Relaxed structures: FeI2

Sheets with different numbers of (0001) layers were taken from layered FeI2, stacked as in the bulk. Each sheet stands free in vacuum, and its atoms and in-plane lattice relaxed.

FeI2 (P-3m1), spin-polarized, relaxed in rVV10 (VASP):
{"group": "P-3m1", "cell": {"a": 4.046, "c": 6.708}, "sites": [["Fe", "1a", 0, 0, 0], ["I", "2d", "1/3", "2/3", 0.2436]]}

A sheet of FeI2 (P-3m1), 1 layer, spin-polarized, relaxed in rVV10 (VASP):
3
Lattice="4.0394 0 0 -2.0197 3.4982 0 0 0 16.2635" pbc="T T F"
I 2.02 1.166 6.491
Fe 0 0 8.132
I 0 2.332 9.772

A sheet of FeI2 (P-3m1), 2 layers, spin-polarized, relaxed in rVV10 (VASP):
6
Lattice="4.0415 0 0 -2.0208 3.5001 0 0 0 22.9562" pbc="T T F"
I 2.021 1.167 6.471
Fe 0 0 8.111
I 0 2.333 9.748
I 2.021 1.167 13.208
Fe 0 0 14.845
I 0 2.333 16.485

A sheet of FeI2 (P-3m1), 3 layers, spin-polarized, relaxed in rVV10 (VASP):
9
Lattice="4.0426 0 0 -2.0213 3.501 0 0 0 29.649" pbc="T T F"
I 2.021 1.167 6.46
Fe 0 0 8.099
I 0 2.334 9.736
I 2.021 1.167 13.189
Fe 0 0 14.824
I 0 2.334 16.46
I 2.021 1.167 19.913
Fe 0 0 21.55
I 0 2.334 23.189
